Relaxed structures: Zn3Al

In Zn3Al, a fraction x of the Al atoms was replaced by Ga. Every composition used one cell of 12 atoms with 3 of these sites, and the atoms and the lattice relaxed.

Zn3Al (P-1), relaxed in PBEsol (our DFT code):
{"group": "P-1", "cell": {"a": 2.904, "b": 4.615, "c": 4.704, "alpha": 81.95, "beta": 89.62, "gamma": 71.67}, "sites": [["Al", "1f", 0.5, 0, 0.5], ["Zn", "1a", 0, 0, 0], ["Zn", "2i", 0.2504, 0.5004, 0.7526]]}

Zn3Al (P-1), relaxed in r2SCAN (our DFT code):
{"group": "P-1", "cell": {"a": 2.911, "b": 4.627, "c": 4.715, "alpha": 82.0, "beta": 89.64, "gamma": 71.69}, "sites": [["Al", "1f", 0.5, 0, 0.5], ["Zn", "1a", 0, 0, 0], ["Zn", "2i", 0.2496, 0.5016, 0.7515]]}

Zn3Al (P-1), relaxed in HISS (our DFT code):
{"group": "P-1", "cell": {"a": 2.951, "b": 4.667, "c": 4.774, "alpha": 81.99, "beta": 89.49, "gamma": 71.68}, "sites": [["Al", "1f", 0.5, 0, 0.5], ["Zn", "1a", 0, 0, 0], ["Zn", "2i", 0.2492, 0.5021, 0.751]]}

Zn3Al (P-1), relaxed in HSE06 (our DFT code):
{"group": "P-1", "cell": {"a": 2.964, "b": 4.693, "c": 4.803, "alpha": 81.93, "beta": 89.47, "gamma": 71.65}, "sites": [["Al", "1f", 0.5, 0, 0.5], ["Zn", "1a", 0, 0, 0], ["Zn", "2i", 0.2494, 0.5018, 0.7511]]}

Zn3Al (P-1), relaxed in vdW-DF-cx (SIESTA) (doubtful: it relaxed to a cell whose proportions differ from the given one's by over 8%):
{"group": "P-1", "cell": {"a": 2.764, "b": 4.692, "c": 4.78, "alpha": 80.36, "beta": 73.87, "gamma": 88.42}, "sites": [["Al", "1e", 0.5, 0.5, 0], ["Zn", "1a", 0, 0, 0], ["Zn", "2i", 0.2537, 0.7545, 0.4938]]}

Zn9Al2Ga (P-1), relaxed in r2SCAN (our DFT code):
{"group": "P-1", "cell": {"a": 5.458, "b": 6.198, "c": 6.226, "alpha": 75.29, "beta": 64.51, "gamma": 73.59}, "sites": [["Al", "2i", 0.1644, 0.666, 0.8356], ["Ga", "1f", 0.5, 0, 0.5], ["Zn", "1b", 0, 0, 0.5], ["Zn", "2i", 0.0835, 0.336, 0.6668], ["Zn", "2i", 0.2483, 0.9942, 0.01], ["Zn", "2i", 0.3367, 0.3333, 0.1598], ["Zn", "2i", 0.4079, 0.6609, 0.3394]]}

Zn9Al2Ga (P-1), relaxed in HISS (our DFT code):
{"group": "P-1", "cell": {"a": 5.527, "b": 6.256, "c": 6.291, "alpha": 75.64, "beta": 64.51, "gamma": 73.57}, "sites": [["Al", "2i", 0.1641, 0.6654, 0.8361], ["Ga", "1f", 0.5, 0, 0.5], ["Zn", "1b", 0, 0, 0.5], ["Zn", "2i", 0.0831, 0.3356, 0.6667], ["Zn", "2i", 0.2487, 0.995, 0.008], ["Zn", "2i", 0.3362, 0.3333, 0.1611], ["Zn", "2i", 0.4094, 0.6622, 0.339]]}

Zn9Al2Ga (P-1), relaxed in HSE06 (our DFT code):
{"group": "P-1", "cell": {"a": 5.546, "b": 6.3, "c": 6.332, "alpha": 75.27, "beta": 64.56, "gamma": 73.58}, "sites": [["Al", "2i", 0.1639, 0.6652, 0.8361], ["Ga", "1f", 0.5, 0, 0.5], ["Zn", "1b", 0, 0, 0.5], ["Zn", "2i", 0.0831, 0.336, 0.6669], ["Zn", "2i", 0.2483, 0.9951, 0.0085], ["Zn", "2i", 0.3367, 0.3334, 0.161], ["Zn", "2i", 0.4094, 0.6619, 0.3388]]}

Zn9Al2Ga (P-1), relaxed in vdW-DF-cx (SIESTA) (doubtful: it relaxed to a cell whose proportions differ from the given one's by over 8%):
{"group": "P-1", "cell": {"a": 5.392, "b": 6.143, "c": 6.22, "alpha": 96.44, "beta": 115.67, "gamma": 101.9}, "sites": [["Al", "2i", 0.5, 0.3316, 0.3335], ["Ga", "1d", 0.5, 0, 0], ["Zn", "1a", 0, 0, 0], ["Zn", "2i", 0.0027, 0.3336, 0.3359], ["Zn", "2i", 0.2414, 0.9995, 0.4883], ["Zn", "2i", 0.2445, 0.6655, 0.1614], ["Zn", "2i", 0.2461, 0.3377, 0.8278]]}

Zn9AlGa2 (P-1), relaxed in r2SCAN (our DFT code):
{"group": "P-1", "cell": {"a": 5.46, "b": 6.202, "c": 6.243, "alpha": 75.78, "beta": 64.77, "gamma": 73.44}, "sites": [["Al", "1c", 0, 0.5, 0], ["Ga", "2i", 0.3254, 0.8295, 0.6757], ["Zn", "1e", 0.5, 0.5, 0], ["Zn", "2i", 0.0779, 0.8241, 0.1823], ["Zn", "2i", 0.1737, 0.1678, 0.3248], ["Zn", "2i", 0.2446, 0.496, 0.5054], ["Zn", "2i", 0.423, 0.1683, 0.8335]]}

Zn9AlGa2 (P-1), relaxed in HSE06 (our DFT code):
{"group": "P-1", "cell": {"a": 5.552, "b": 6.308, "c": 6.348, "alpha": 75.5, "beta": 64.69, "gamma": 73.49}, "sites": [["Al", "1c", 0, 0.5, 0], ["Ga", "2i", 0.3277, 0.8303, 0.673], ["Zn", "1e", 0.5, 0.5, 0], ["Zn", "2i", 0.0796, 0.8263, 0.178], ["Zn", "2i", 0.1719, 0.1672, 0.3275], ["Zn", "2i", 0.2449, 0.497, 0.5048], ["Zn", "2i", 0.4212, 0.1679, 0.8352]]}

Zn3Ga (P-1), relaxed in PBEsol (our DFT code):
{"group": "P-1", "cell": {"a": 3.068, "b": 4.495, "c": 4.657, "alpha": 84.58, "beta": 71.0, "gamma": 89.9}, "sites": [["Ga", "1e", 0.5, 0.5, 0], ["Zn", "1a", 0, 0, 0], ["Zn", "2i", 0.2509, 0.7561, 0.4971]]}

Zn3Ga (P-1), relaxed in HISS (our DFT code):
{"group": "P-1", "cell": {"a": 3.17, "b": 4.589, "c": 4.641, "alpha": 84.39, "beta": 70.65, "gamma": 89.65}, "sites": [["Ga", "1e", 0.5, 0.5, 0], ["Zn", "1a", 0, 0, 0], ["Zn", "2i", 0.2522, 0.7567, 0.4958]]}

Zn3Ga (P-1), relaxed in HSE06 (our DFT code):
{"group": "P-1", "cell": {"a": 3.181, "b": 4.61, "c": 4.682, "alpha": 84.52, "beta": 70.66, "gamma": 89.87}, "sites": [["Ga", "1e", 0.5, 0.5, 0], ["Zn", "1a", 0, 0, 0], ["Zn", "2i", 0.2514, 0.7567, 0.4965]]}
